Computed properties of Cd3HgS3Se (P4/mmm)

This crystal was derived from Cd3ZnS3Se (P4/mmm; itself made from CdS by substitution) by replacing Zn by Hg.

We optimised the atoms and lattice with plane-wave r2SCAN in VASP, keeping the symmetry. For comparison we relaxed it with PBEsol (VASP) and the machine-learned potential PET-MAD-S 1.6.

Computing times, on virtual CPUs of a shared Intel Xeon server
Method | k-points | One run
r2SCAN (VASP) | 7×7×7 | not given
PBEsol (VASP) | 7×7×7 | not given
MS2 (GPAW) | 7×7×7 | 2.3 min on 6 CPUs
HSE06 (VASP) | 6×6×6 | not given
HSEsol (VASP) | 4×4×4 | not given
PET-MAD-S 1.6 | n/a | under 1 s on 1 CPU
One run is the wall time to compute the 8-atom cell from scratch, at fixed geometry with those k-points, plus any analysis of its bands, orbitals and charges, which differs between methods. HSE06 (VASP) takes its exact exchange from every second k-point along each axis.

A machine-learned potential finds that this structure, once disturbed, distorts and gains at least 7 meV per atom. The formation energy's elemental references include the S8 molecule. Optical values are for the mean permittivity over polarisations, from direct transitions, broadened by 0.1 eV or more, and lack excitons, local fields and phonons. They have a k-mesh of their own (12×12×12), which can leave them a few per cent off. Free electrons have Gaussian fillings of 0.2 eV here, and an assumed damping of 0.1 eV. In tests on transparent crystals, the index at 589 nm was typically 11% too high in PBEsol and 6% too high in r2SCAN. In tests on known metals, the reflectance of orange or red light was typically 5 points off, but up to 30 in coloured ones such as copper and gold. In tests on known crystals, the index and extinction at 193 nm were typically 0.1 off, and at times 0.6.

The crystal is tetragonal (P4/mmm). Its primitive cell in POSCAR format:
Cd3HgS3Se
1.0
5.5569 0 0
0 5.5569 0
0 0 5.5054
S Hg Se Cd
3 1 1 3
Direct
0.5 0 0.5
0 0.5 0.5
0 0 0
0.5 0.5 0.5
0.5 0.5 0
0 0.5 0
0 0 0.5
0.5 0 0

Property | r2SCAN | PBEsol | PET-MAD-S 1.6
Formation energy (eV/atom) | −0.523 | −0.394 | −0.561
Volume per atom (Å³) | 21.25 | 20.60 | 21.13
Reflectance at 589 nm (%) | 28.8 | 32.8 | n/a
Refractive index at 589 nm | 3.29 | 3.64 | n/a
Extinction coefficient at 193 nm | 1.78 | 1.85 | n/a
Bulk modulus (GPa) | n/a | 81 | 74

It has no band gap in r2SCAN, and the states at the Fermi level are mainly S p and Hg d. It has none in HSE06 either.

At 0 K, PET-MAD-S 1.6 finds it unstable, with imaginary vibration in a supercell of 64 atoms (down to 133i cm⁻¹).